Computed properties of LaYSi2O7 (C2/m)

LaYSi2O7 was modelled from Y2Si2O7 (C2/m) by replacing 50% of the Y by La in an ordered pattern, then rearranging the La and Y atoms into a pattern of space group C2.

Method
VASP relaxed the cell in HSE06, with PBE PAW potentials (O, Si, Y_sv, La), a 520 eV cutoff, Gaussian smearing of 0.02 eV, 25% exact exchange screened at 0.2 1/Å, and energies, forces and stresses corrected to twice the k-points along each axis by r2SCAN's change. A copy was also relaxed with r2SCAN (VASP) and the machine-learned potential SevenNet-l3i5.

Computing times, on virtual CPUs of a shared Intel Xeon server
Method | k-points | One run
HSE06 (VASP) | 2×2×2 | 10 min on 16 CPUs
r2SCAN (VASP) | 3×3×3 | 6.3 min on 2 CPUs
SCAN (VASP) | 3×3×3 | 8.3 min on 2 CPUs
MGGAC (VASP) | 3×3×3 | 14 min on 1 CPU
MN12-SX (VASP) | 2×2×2 | 5.9 min on 12 CPUs
HSE06+BSE (VASP) | 3×3×3 | 15 min on 16 CPUs
SevenNet-l3i5 | n/a | 1.5 s on 1 CPU
One run is the wall time to compute the 22-atom cell from scratch, at fixed geometry with those k-points, plus any analysis of its bands, orbitals and charges, which differs between methods. Semilocal runs correct the energies, forces and stresses of HSE06 (VASP) for a coarse k-mesh, and a single run's time leaves them out. The time of a method with +BSE in its name includes its semilocal bands and screening, but not the run whose gap it borrows.

The HSE06 k-mesh is coarse, which can put its gap about 0.05 eV off.

Structure
data_LaYSi2O7
_symmetry_space_group_name_H-M 'C2/m'
_symmetry_Int_Tables_number 12
_cell_length_a 10.694
_cell_length_b 9.158
_cell_length_c 7.081
_cell_angle_alpha 90
_cell_angle_beta 119.49
_cell_angle_gamma 90
loop_
_atom_site_label
_atom_site_fract_x
_atom_site_fract_y
_atom_site_fract_z
O1 0.2706 0 0.2733
O2 0.644 0 0.0124
O3 0.1393 0 0.5117
O4 0.3858 0.3536 0.0995
O5 0.1171 0.3535 0.3601
Si1 0.2108 0 0.0081
Si2 0.2925 0 0.5197
La1 0 0.204 0.5
Y1 0 0.3096 0

Properties
Property | HSE06 | r2SCAN | SevenNet-l3i5
Band gap (eV) | 6.43 | 5.25 | n/a
Formation energy (eV/atom) | −3.408 | −3.521 | −3.208
Volume per atom (Å³) | 13.72 | 13.72 | 14.12
Bulk modulus (GPa) | n/a | n/a | 120

In HSE06 the gap is indirect; the valence edge is mainly O p.

Stability
At 0 K, SevenNet-l3i5 finds no imaginary vibration at the zone centre.